Relaxed structures: AlBNP

In AlBNP, one Al atom in 9 was replaced by Ge or Sn. All runs used one cell of 36 atoms, in which the atoms and the lattice relaxed.

Ge substituting for Al in AlBNP (P3m1), 1 in 9, spin-polarized, relaxed in PBEsol (VASP):
{"group": "R3m", "cell": {"a": 9.485, "c": 15.943}, "sites": [["Al", "3a", 0, 0, 0.0161], ["Al", "3a", 0, 0, 0.6822], ["Al", "18c", 0.0015, 0.3337, 0.6824], ["B", "9b", 0.1094, 0.5547, 0.8178], ["B", "9b", 0.1105, 0.5553, 0.1525], ["B", "9b", 0.111, 0.2221, 0.8179], ["Ge", "3a", 0, 0, 0.343], ["N", "9b", 0.1083, 0.5541, 0.0525], ["N", "9b", 0.1103, 0.5552, 0.7178], ["N", "9b", 0.111, 0.2219, 0.718], ["P", "3a", 0, 0, 0.1936], ["P", "3a", 0, 0, 0.5318], ["P", "3a", 0, 0, 0.8655], ["P", "18c", 0.0002, 0.3338, 0.5323]]}

Sn substituting for Al in AlBNP (P3m1), 1 in 9, spin-polarized, relaxed in PBEsol (VASP):
{"group": "R3m", "cell": {"a": 9.527, "c": 16.091}, "sites": [["Al", "3a", 0, 0, 0.0152], ["Al", "3a", 0, 0, 0.6833], ["Al", "18c", 0.0008, 0.3361, 0.3493], ["B", "9b", 0.1079, 0.554, 0.1548], ["B", "9b", 0.1079, 0.554, 0.8149], ["B", "9b", 0.1111, 0.2221, 0.8182], ["N", "9b", 0.0943, 0.5472, 0.0568], ["N", "9b", 0.1083, 0.5542, 0.7159], ["N", "9b", 0.1111, 0.2222, 0.7187], ["P", "3a", 0, 0, 0.1844], ["P", "3a", 0, 0, 0.5323], ["P", "3a", 0, 0, 0.8652], ["P", "18c", 0.0018, 0.3344, 0.8662], ["Sn", "3a", 0, 0, 0.3392]]}
